Relaxed structures: NbTaC

Films of NbTaC with (11-20) faces were cut to different thicknesses. Each has the bulk's composition, and bare surfaces. The in-plane lattice was held at the bulk's, and all atoms relaxed.

The (11-20) surface of NbTaC (P3m1), 4.7 Å film, relaxed in PBE (Quantum ESPRESSO):
9
Lattice="4.976 0 0 0 5.4206 0 0 0 16.1295" pbc="T T F"
Ta 3.823 0.986 6.635
C 4.964 2.713 6.566
Nb 1.148 4.437 6.592
Nb 1.33 1.776 8.065
Ta 3.661 3.648 8.065
C 0.019 5.406 8.065
Ta 3.823 0.986 9.494
Nb 1.148 4.437 9.538
C 4.964 2.713 9.564

The (11-20) surface of NbTaC (P3m1), 6.3 Å film, relaxed in PBE (Quantum ESPRESSO):
12
Lattice="4.976 0 0 0 5.4206 0 0 0 17.6942" pbc="T T F"
Ta 3.798 0.985 6.616
C 4.965 2.703 6.559
Nb 1.164 4.434 6.568
Nb 1.274 1.78 8.046
Ta 3.723 3.645 8.039
C 0.005 0.003 8.08
C 0.005 2.714 9.615
Nb 1.274 4.491 9.648
Ta 3.723 0.935 9.655
Nb 1.164 1.724 11.126
Ta 3.798 3.696 11.079
C 4.965 5.414 11.135

The (11-20) surface of NbTaC (P3m1), 7.8 Å film, relaxed in PBE (Quantum ESPRESSO):
15
Lattice="4.976 0 0 0 5.4206 0 0 0 19.2589" pbc="T T F"
Ta 3.808 0.967 6.611
C 4.961 2.706 6.572
Nb 1.152 4.454 6.567
Nb 1.299 1.783 8.028
Ta 3.694 3.639 8.032
C 0.005 5.417 8.065
Ta 3.779 0.919 9.629
C 4.973 2.716 9.629
Nb 1.218 4.509 9.629
Nb 1.299 1.783 11.231
Ta 3.694 3.639 11.226
C 0.005 5.417 11.194
Ta 3.808 0.967 12.648
C 4.961 2.706 12.687
Nb 1.152 4.454 12.692
